Relaxed structures: Ta2O5

Films of Ta2O5 with (100) faces were cut to different thicknesses. Each has the bulk's composition, and bare surfaces. The in-plane lattice was held at the bulk's, and all atoms relaxed.

The (100) surface of Ta2O5 (Cmmm), 3.9 Å film, relaxed in PBE:
14
Lattice="13.14 0 0 0 3.886 0 0 0 14.9333" pbc="T T F"
O 1.362 1.943 6.343
O 5.208 1.943 6.343
O 7.278 0 6.396
O 12.432 0 6.396
Ta 1.363 0 6.838
Ta 5.207 0 6.838
O 3.285 0 7.017
O 9.855 0 7.917
Ta 7.933 0 8.095
Ta 11.777 0 8.095
O 0.708 0 8.537
O 5.862 0 8.537
O 7.932 1.943 8.59
O 11.778 1.943 8.59

The (100) surface of Ta2O5 (Cmmm), 5.8 Å film, relaxed in PBE:
21
Lattice="13.14 0 0 0 3.886 0 0 0 16.8665" pbc="T T F"
O 3.285 0 5.831
O 1.411 1.943 6.225
O 5.159 1.943 6.225
Ta 1.496 0 6.586
Ta 5.074 0 6.586
O 7.007 0 6.762
O 12.703 0 6.762
O 1.91 0 8.433
O 4.66 0 8.433
Ta 7.962 0 8.433
O 9.855 0 8.433
Ta 11.748 0 8.433
O 7.92 1.943 8.433
O 11.79 1.943 8.433
O 7.007 0 10.104
O 12.703 0 10.104
Ta 1.496 0 10.281
Ta 5.074 0 10.281
O 1.411 1.943 10.642
O 5.159 1.943 10.642
O 3.285 0 11.036

The (100) surface of Ta2O5 (Cmmm), 7.7 Å film, relaxed in PBE:
28
Lattice="13.14 0 0 0 3.886 0 0 0 18.7996" pbc="T T F"
O 1.352 1.943 6.224
O 5.218 1.943 6.224
O 7.218 0 6.47
O 12.492 0 6.47
O 3.285 0 6.636
Ta 1.35 0 6.694
Ta 5.22 0 6.694
O 9.855 0 7.981
Ta 7.963 0 8.191
Ta 11.747 0 8.191
O 7.888 1.943 8.418
O 11.822 1.943 8.418
O 0.985 0 8.51
O 5.585 0 8.51
O 7.555 0 10.29
O 12.155 0 10.29
O 1.318 1.943 10.382
O 5.252 1.943 10.382
Ta 1.393 0 10.609
Ta 5.177 0 10.609
O 3.285 0 10.818
Ta 7.92 0 12.106
Ta 11.79 0 12.106
O 9.855 0 12.163
O 0.648 0 12.33
O 5.922 0 12.33
O 7.922 1.943 12.575
O 11.788 1.943 12.575

The (100) surface of Ta2O5 (Cmmm), 9.7 Å film, relaxed in PBE:
35
Lattice="13.14 0 0 0 3.886 0 0 0 20.7328" pbc="T T F"
O 1.296 1.943 6.032
O 5.273 1.943 6.032
O 3.285 0 6.397
Ta 1.325 0 6.527
Ta 5.244 0 6.527
O 7.245 0 6.601
O 12.465 0 6.601
O 9.855 0 8.306
O 1.174 0 8.378
O 5.395 0 8.378
Ta 7.946 0 8.374
Ta 11.763 0 8.374
O 7.835 1.943 8.508
O 11.875 1.943 8.508
Ta 1.386 0 10.366
O 3.285 0 10.366
Ta 5.184 0 10.366
O 7.299 0 10.366
O 12.41 0 10.366
O 1.334 1.943 10.366
O 5.236 1.943 10.366
O 7.835 1.943 12.224
O 11.875 1.943 12.224
O 1.174 0 12.355
O 5.395 0 12.355
Ta 7.946 0 12.359
O 9.855 0 12.426
Ta 11.763 0 12.359
O 7.245 0 14.132
O 12.465 0 14.132
Ta 1.325 0 14.206
Ta 5.244 0 14.206
O 3.285 0 14.336
O 1.296 1.943 14.7
O 5.273 1.943 14.7
